Crystal record: Ru6CoNiSi4 (Pm)

Ru6CoNiSi4 was modelled from Ru6PdNiSi4 (Pm; itself made from Ru2Si by substitution) by replacing Pd by Co.

How was it computed?
Structure relaxed by PBE in the program VASP. Relaxed separately: the machine-learned potential PET-OMat-S.

Computing times, on virtual CPUs of a shared server
Method | k-points | One run
PBE (VASP) | 6×8×4 | 3.1 min on 6 CPUs
r2SCAN (VASP) | 6×8×4 | 6.7 min on 12 CPUs
PET-OMat-S | n/a | under 1 s on 1 CPU
One run is the wall time to compute the 12-atom cell from scratch, at fixed geometry with those k-points, plus any analysis of its bands, orbitals and charges, which differs between methods.

The density of states is a broadened average over interpolated bands, and can be 20% or more from the value at the Fermi level itself. The properties listed below are for a state with no moment on Co or Ni.

Where are the atoms?
Monoclinic, Pm (No. 6), with a = 5.237 Å, b = 3.961 Å, c = 7.372 Å, β = 91.1°
Si 1a (0.292, 0, 0.886), 1b (0.708, 1/2, 0.106), 1a (0.790, 0, 0.599), 1b (0.207, 1/2, 0.410)
Ni 1b (0.523, 1/2, 0.781)
Ru 1a (0.477, 0, 0.211), 1b (0.025, 1/2, 0.712), 1a (0.986, 0, 0.294), 1a (0.816, 0, 0.933), 1b (0.173, 1/2, 0.061), 1b (0.660, 1/2, 0.435)
Co 1a (0.342, 0, 0.571)

What does the calculation predict?
Method | Formation energy (eV/atom) | Volume per atom (Å³) | Bulk modulus (GPa) | Density of states within 0.4 eV of E_F (states/eV per atom)
PBE | −0.385 | 12.74 | n/a | 0.89
PET-OMat-S | −0.386 | 12.73 | 233 | n/a

It has no band gap in PBE, and the states at the Fermi level are mainly Ru d.

What is known of its stability?
At 0 K, PET-OMat-S finds no imaginary vibration in a supercell of 48 atoms.